Relaxed structures: NiSbO2

One point defect at a time was put into NiSbO2: O vacancy; Sb vacancy; Ni-on-Sb antisite. The perfect cell has 32 atoms. Its lattice was held, and the atoms relaxed.

NiSbO2 (C2221), spin-polarized, relaxed in r2SCAN:
{"group": "C222_1", "cell": {"a": 5.171, "b": 8.566, "c": 4.924}, "sites": [["Ni", "4b", 0, 0.0189, 0.75], ["O", "8c", 0.1523, 0.1643, 0.4695], ["Sb", "4b", 0, 0.3418, 0.25]]}

A neutral O vacancy in NiSbO2 (C2221), 32-atom cell, spin-polarized, relaxed in r2SCAN:
31
Lattice="-5.1713 0 -4.9244 5.1713 0 -4.9244 0 -8.5657 4.9244" pbc="T T T"
Ni 0.075 -0.116 -8.593
O 0.748 -1.397 -7.201
Sb 0.113 -2.957 -6.09
O -0.702 -1.493 -5.018
O 1.673 -5.774 -4.934
O 1.983 -2.834 -4.931
O -0.841 -7.146 -4.773
O -3.359 -3.023 -4.665
Ni 2.621 -4.417 -3.857
Sb -0.031 -5.642 -3.702
Sb 2.706 -1.359 -3.681
Ni -0.025 -0.168 -3.688
Ni -2.773 -4.538 -3.64
Sb -2.527 -1.686 -3.326
O 3.377 -2.921 -2.633
O 0.704 -7.147 -2.549
O 3.328 -5.708 -2.378
O -1.923 -5.588 -2.284
O 0.83 -1.393 -2.327
Ni -2.223 -3.521 -1.669
Sb 2.554 -7.214 -1.265
Ni 2.464 -4.127 -1.314
Ni -0.066 -8.451 -1.195
Sb -2.672 -7.124 -1.208
Sb 0.109 -2.918 -1.231
O 1.766 -5.71 -0.231
O -0.619 -1.39 -0.058
O -0.874 -7.179 0.131
Sb -0.12 -5.647 1.214
O 0.684 -7.152 2.302
Ni -0.007 -8.408 3.704

A neutral O vacancy in NiSbO2 (C2221), 32-atom cell, spin-polarized, relaxed in PBEsol:
31
Lattice="-5.152 0 -4.8962 5.152 0 -4.8962 0 -8.4376 4.8962" pbc="T T T"
Ni 0.083 -0.122 -8.544
O 0.724 -1.349 -7.145
Sb 0.072 -2.978 -6.076
O -0.731 -1.456 -4.991
O 1.667 -5.65 -4.905
O 1.987 -2.803 -4.905
O -0.831 -7.062 -4.72
O -3.328 -2.986 -4.64
Ni 2.623 -4.332 -3.837
Sb -0.032 -5.497 -3.66
Sb 2.672 -1.268 -3.66
Ni -0.021 -0.182 -3.672
Ni -2.727 -4.47 -3.642
Sb -2.486 -1.636 -3.285
O 3.362 -2.895 -2.627
O 0.702 -7.072 -2.529
O 3.319 -5.608 -2.36
O -1.911 -5.465 -2.257
O 0.833 -1.358 -2.318
Ni -2.248 -3.506 -1.63
Sb 2.552 -7.167 -1.258
Ni 2.47 -4.07 -1.316
Ni -0.081 -8.327 -1.193
Sb -2.675 -7.06 -1.188
Sb 0.112 -2.926 -1.223
O 1.756 -5.601 -0.241
O -0.606 -1.335 -0.084
O -0.87 -7.111 0.141
Sb -0.114 -5.515 1.192
O 0.687 -7.076 2.269
Ni -0.013 -8.265 3.677

A neutral Sb vacancy in NiSbO2 (C2221), 32-atom cell, spin-polarized, relaxed in r2SCAN:
31
Lattice="-5.1713 0 -4.9244 5.1713 0 -4.9244 0 -8.5657 4.9244" pbc="T T T"
Ni 0 -0.09 -8.618
O 0.72 -1.359 -7.199
Sb -0.321 -2.797 -6.209
O -0.866 -1.258 -5.045
O -0.843 -7.131 -4.793
O 1.829 -2.856 -4.777
O -3.331 -2.659 -4.747
Sb 2.586 -1.263 -3.867
Sb 0 -5.681 -3.693
Ni -2.583 -4.325 -3.749
Ni 0 -0.012 -3.693
Ni 2.583 -4.325 -3.638
Sb -2.586 -1.263 -3.519
O 0.843 -7.131 -2.594
O -1.829 -2.856 -2.61
O 3.331 -2.659 -2.639
O 3.444 -5.644 -2.537
O -1.776 -5.623 -2.292
O 0.866 -1.258 -2.342
Ni 0.107 -8.312 -1.196
Sb -2.586 -7.113 -1.231
Ni 2.586 -6.655 -1.231
Ni -2.586 -4.062 -1.231
Sb 0.321 -2.797 -1.178
O -3.396 -5.623 -0.17
O -0.72 -1.359 -0.188
O -0.759 -7.078 0.1
O 1.727 -5.644 0.075
Sb 0 -5.557 1.231
O 0.759 -7.078 2.362
Ni -0.107 -8.312 3.659

A neutral Sb vacancy in NiSbO2 (C2221), 32-atom cell, spin-polarized, relaxed in PBEsol:
31
Lattice="-5.152 0 -4.8962 5.152 0 -4.8962 0 -8.4376 4.8962" pbc="T T T"
Ni 0 -0.093 -8.568
O 0.721 -1.324 -7.161
Sb -0.295 -2.817 -6.161
O -0.843 -1.212 -5.044
O -0.858 -7.042 -4.762
O 1.812 -2.827 -4.745
O -3.308 -2.676 -4.706
Sb 2.584 -1.189 -3.827
Sb 0 -5.537 -3.672
Ni -2.557 -4.266 -3.728
Ni 0 -0.042 -3.672
Ni 2.557 -4.266 -3.617
Sb -2.584 -1.189 -3.518
O 0.858 -7.042 -2.583
O -1.812 -2.827 -2.599
O 3.308 -2.676 -2.638
O 3.39 -5.541 -2.52
O -1.793 -5.513 -2.291
O 0.843 -1.212 -2.3
Ni 0.134 -8.178 -1.202
Sb -2.576 -7.064 -1.224
Ni 2.576 -6.538 -1.224
Ni -2.576 -3.982 -1.224
Sb 0.295 -2.817 -1.183
O -3.359 -5.513 -0.157
O -0.721 -1.324 -0.184
O -0.727 -6.99 0.099
O 1.762 -5.541 0.072
Sb 0 -5.431 1.224
O 0.727 -6.99 2.349
Ni -0.134 -8.178 3.65

A neutral Ni-on-Sb antisite in NiSbO2 (C2221), 32-atom cell, spin-polarized, relaxed in r2SCAN:
32
Lattice="-5.1713 0 -4.9244 5.1713 0 -4.9244 0 -8.5657 4.9244" pbc="T T T"
Ni 0 -0.182 -8.618
O 0.809 -1.416 -7.228
Sb -0.063 -2.917 -6.162
O -0.775 -1.389 -5.069
O -0.886 -7.235 -4.777
O 1.815 -2.911 -4.755
O -3.38 -2.824 -4.804
Sb 0 -5.776 -3.693
Ni -2.588 -4.443 -3.703
Ni 2.588 -4.443 -3.684
Sb 2.58 -1.351 -3.738
Ni 0 -0.122 -3.693
Sb -2.58 -1.351 -3.648
O 0.886 -7.235 -2.609
O -1.815 -2.911 -2.632
O 3.38 -2.824 -2.582
O 3.417 -5.634 -2.364
O -1.787 -5.718 -2.301
O 0.775 -1.389 -2.318
Ni 0.147 -8.4 -1.209
Sb -2.586 -7.215 -1.231
Ni 2.586 -6.981 -1.231
Ni 2.586 -4.204 -1.231
Ni -2.586 -4.143 -1.231
Sb 0.063 -2.917 -1.225
O -3.384 -5.718 -0.161
O -0.809 -1.416 -0.158
O 1.754 -5.634 -0.098
O -0.753 -7.161 0.115
Sb 0 -5.63 1.231
O 0.753 -7.161 2.347
Ni -0.147 -8.4 3.671

A neutral Ni-on-Sb antisite in NiSbO2 (C2221), 32-atom cell, spin-polarized, relaxed in PBEsol:
32
Lattice="-5.152 0 -4.8962 5.152 0 -4.8962 0 -8.4376 4.8962" pbc="T T T"
Ni 0 -0.185 -8.568
O 0.804 -1.374 -7.182
Sb -0.058 -2.931 -6.123
O -0.763 -1.339 -5.059
O -0.903 -7.14 -4.763
O -3.351 -2.805 -4.752
O 1.8 -2.889 -4.733
Sb 0 -5.64 -3.672
Ni -2.564 -4.39 -3.681
Ni 2.564 -4.39 -3.664
Sb 2.566 -1.269 -3.733
Ni 0 -0.136 -3.672
Sb -2.566 -1.269 -3.611
O 0.903 -7.14 -2.581
O -1.8 -2.889 -2.612
O 3.351 -2.805 -2.592
O -1.786 -5.618 -2.28
O 3.383 -5.532 -2.336
O 0.763 -1.339 -2.285
Ni 0.157 -8.268 -1.206
Sb -2.576 -7.176 -1.224
Ni 2.576 -6.907 -1.224
Ni -2.576 -4.08 -1.224
Ni 2.576 -4.122 -1.224
Sb 0.058 -2.931 -1.221
O -3.366 -5.618 -0.168
O -0.804 -1.374 -0.162
O 1.769 -5.532 -0.112
O -0.733 -7.077 0.117
Sb 0 -5.493 1.224
O 0.733 -7.077 2.331
Ni -0.157 -8.268 3.655
